Relaxed structures: InBPAs

Biaxial strain was applied to InBPAs in the (10-10) plane. Positive strain is tensile. Indices refer to the conventional cell of the ordered crystal (P3m1). The atoms and the rest of the lattice relaxed, so that the only stress is the imposed one.

InBPAs (P3m1), -1.6% biaxial strain in the (10-10) plane, relaxed in PBEsol (VASP):
{"group": "Cm", "cell": {"a": 6.505, "b": 3.652, "c": 6.291, "beta": 90.21}, "sites": [["As", "2a", 0.4992, 0.5, 0.9125], ["B", "2a", 0.166, 0.5, 0.0125], ["In", "2a", 0.4986, 0.5, 0.5046], ["P", "2a", 0.1695, 0.5, 0.3204]]}

InBPAs (P3m1), -0.8% biaxial strain in the (10-10) plane, relaxed in PBEsol (VASP):
{"group": "Cm", "cell": {"a": 6.467, "b": 3.682, "c": 6.342, "beta": 90.12}, "sites": [["As", "2a", 0.4996, 0.5, 0.9123], ["B", "2a", 0.1664, 0.5, 0.0133], ["In", "2a", 0.4993, 0.5, 0.5045], ["P", "2a", 0.168, 0.5, 0.3199]]}

InBPAs (P3m1), +0.8% biaxial strain in the (10-10) plane, relaxed in PBEsol (VASP):
{"group": "Cm", "cell": {"a": 6.393, "b": 3.741, "c": 6.444, "beta": 90.12}, "sites": [["As", "2a", 0.4995, 0.5, 0.9121], ["B", "2a", 0.333, 0, 0.0148], ["In", "2a", 0.4994, 0.5, 0.5044], ["P", "2a", 0.3348, 0, 0.3188]]}

InBPAs (P3m1), +1.6% biaxial strain in the (10-10) plane, relaxed in PBEsol (VASP):
{"group": "Cm", "cell": {"a": 6.361, "b": 3.771, "c": 6.495, "beta": 90.23}, "sites": [["As", "2a", 0.001, 0, 0.0879], ["B", "2a", 0.1673, 0.5, 0.9845], ["In", "2a", 0.0012, 0, 0.4958], ["P", "2a", 0.1638, 0.5, 0.6818]]}

InBPAs (P3m1), +1.6% biaxial strain in the (10-10) plane, other dimensions held, relaxed in PBEsol (VASP):
{"group": "Cm", "cell": {"a": 6.429, "b": 3.771, "c": 6.495, "beta": 90.0}, "sites": [["As", "2a", 0.0003, 0, 0.088], ["B", "2a", 0.167, 0.5, 0.9842], ["In", "2a", 0.0011, 0, 0.4968], ["P", "2a", 0.165, 0.5, 0.6811]]}
